Relaxed structures: MnSi2

In MnSi2, a fraction x of the Si atoms was replaced by Ge. Every composition used one cell of 6 atoms with 4 of these sites, and the atoms and the lattice relaxed.

MnSi2 (I4/mmm), spin-polarized, relaxed in PBEsol (VASP):
{"group": "I4/mmm", "cell": {"a": 3.072, "c": 7.316}, "sites": [["Mn", "2a", 0, 0, 0], ["Si", "4e", 0, 0, 0.3371]]}

MnSi2 (I4/mmm), spin-polarized, relaxed in LDA (our DFT code):
{"group": "I4/mmm", "cell": {"a": 3.047, "c": 7.26}, "sites": [["Mn", "2a", 0, 0, 0], ["Si", "4e", 0, 0, 0.3372]]}

MnSi2 (I4/mmm), spin-polarized, relaxed in r2SCAN (our DFT code):
{"group": "I4/mmm", "cell": {"a": 3.081, "c": 7.3}, "sites": [["Mn", "2a", 0, 0, 0], ["Si", "4e", 0, 0, 0.3372]]}

Mn2Si3Ge (Amm2), spin-polarized, relaxed in LDA (our DFT code):
{"group": "Amm2", "cell": {"a": 4.358, "b": 4.363, "c": 7.371}, "sites": [["Ge", "2b", 0.5, 0, 0.1622], ["Mn", "2a", 0, 0, 0.9953], ["Mn", "2b", 0.5, 0, 0.5011], ["Si", "2a", 0, 0, 0.3417], ["Si", "2a", 0, 0, 0.6637], ["Si", "2b", 0.5, 0, 0.8361]]}

Mn2Si3Ge (Amm2), spin-polarized, relaxed in r2SCAN (our DFT code):
{"group": "Amm2", "cell": {"a": 4.412, "b": 4.417, "c": 7.416}, "sites": [["Ge", "2b", 0.5, 0, 0.1622], ["Mn", "2a", 0, 0, 0.9954], ["Mn", "2b", 0.5, 0, 0.501], ["Si", "2a", 0, 0, 0.3418], ["Si", "2a", 0, 0, 0.6635], ["Si", "2b", 0.5, 0, 0.8361]]}

MnSiGe (Fmm2), spin-polarized, relaxed in PBEsol (VASP):
{"group": "Fmm2", "cell": {"a": 4.439, "b": 4.441, "c": 7.573}, "sites": [["Ge", "4a", 0, 0, 0.6628], ["Mn", "4a", 0, 0, 0.9959], ["Si", "4a", 0, 0, 0.3412]]}

MnSiGe (started in Fmm2), spin-polarized, relaxed in LDA (our DFT code):
{"group": "I4mm", "cell": {"a": 3.113, "c": 7.506}, "sites": [["Ge", "2a", 0, 0, 0.6628], ["Mn", "2a", 0, 0, 0.9961], ["Si", "2a", 0, 0, 0.3412]]}

MnSiGe (Fmm2), spin-polarized, relaxed in r2SCAN (our DFT code):
{"group": "Fmm2", "cell": {"a": 4.464, "b": 4.465, "c": 7.557}, "sites": [["Ge", "4a", 0, 0, 0.6626], ["Mn", "4a", 0, 0, 0.9962], ["Si", "4a", 0, 0, 0.3412]]}

Mn2SiGe3 (Amm2), spin-polarized, not the ground state, relaxed in LDA (our DFT code):
{"group": "Amm2", "cell": {"a": 4.447, "b": 4.45, "c": 7.634}, "sites": [["Ge", "2a", 0, 0, 0.3365], ["Ge", "2a", 0, 0, 0.6589], ["Ge", "2b", 0.5, 0, 0.8411], ["Mn", "2a", 0, 0, 0.0049], ["Mn", "2b", 0.5, 0, 0.4994], ["Si", "2b", 0.5, 0, 0.1592]]}

MnGe2 (Fmmm), spin-polarized, relaxed in PBEsol (VASP):
{"group": "Fmmm", "cell": {"a": 4.527, "b": 4.53, "c": 7.859}, "sites": [["Ge", "8i", 0, 0, 0.3409], ["Mn", "4a", 0, 0, 0]]}

MnGe2 (Fmmm), spin-polarized, relaxed in LDA (our DFT code):
{"group": "Fmmm", "cell": {"a": 4.485, "b": 4.488, "c": 7.783}, "sites": [["Ge", "8i", 0, 0, 0.3409], ["Mn", "4a", 0, 0, 0]]}

MnGe2 (Fmmm), spin-polarized, relaxed in r2SCAN (our DFT code) (doubtful):
{"group": "Fmmm", "cell": {"a": 4.741, "b": 4.747, "c": 8.329}, "sites": [["Ge", "8i", 0, 0, 0.3407], ["Mn", "4a", 0, 0, 0]]}
